Crystal record: LiIn7 (Fm-3m)

This crystal was derived from MgIn7 (Fm-3m) by replacing Mg by Li.

We optimised the atoms and lattice with plane-wave r2SCAN in VASP, keeping the symmetry. For comparison we relaxed it with PBEsol (VASP) and the machine-learned potential SevenNet-l3i5.

Computing times, on virtual CPUs of a shared Intel Xeon server
Method | k-points | One run
r2SCAN (VASP) | 7×7×7 | not given
r2SCAN (GPAW) | 7×7×7 | 8 min on 6 CPUs
PBEsol (VASP) | 7×7×7 | not given
LAK (VASP) | 7×7×7 | not given
r2SCAN-L (VASP) | 7×7×7 | not given
HSE06 (VASP) | 6×6×6 | not given
SevenNet-l3i5 | n/a | under 1 s on 1 CPU
One run is the wall time to compute the 8-atom cell from scratch, at fixed geometry with those k-points, plus any analysis of its bands, orbitals and charges, which differs between methods. HSE06 (VASP) takes its exact exchange from every second k-point along each axis.

In a related crystal, the density of states at E_F still moved on a denser k-mesh. The density of states is a broadened average over interpolated bands, and can be 20% or more from the value at the Fermi level itself.

The crystal is cubic (Fm-3m). Its primitive cell in fractional coordinates:
a, b, c = 6.548, 6.548, 6.548 Å; α, β, γ = 60°, 60°, 60°
Li 0 0 0
In 0.5 0.5 0.5
In 0.5 0 0
In 0.5 0 0.5
In 0 0.5 0.5
In 0 0.5 0
In 0.5 0.5 0
In 0 0 0.5

At 0 K, SevenNet-l3i5 finds a vibration that is very soft or unstable.

Property | r2SCAN | PBEsol | SevenNet-l3i5
Formation energy (eV/atom) | −0.087 | −0.073 | −0.069
Volume per atom (Å³) | 24.81 | 24.19 | 26.03
Bulk modulus (GPa) | n/a | n/a | 32
Density of states at E_F (states/eV per atom) | 0.40 | 0.42 | n/a

It has no band gap in r2SCAN, and the states at the Fermi level are mainly In p and In s. It has none in HSE06 either.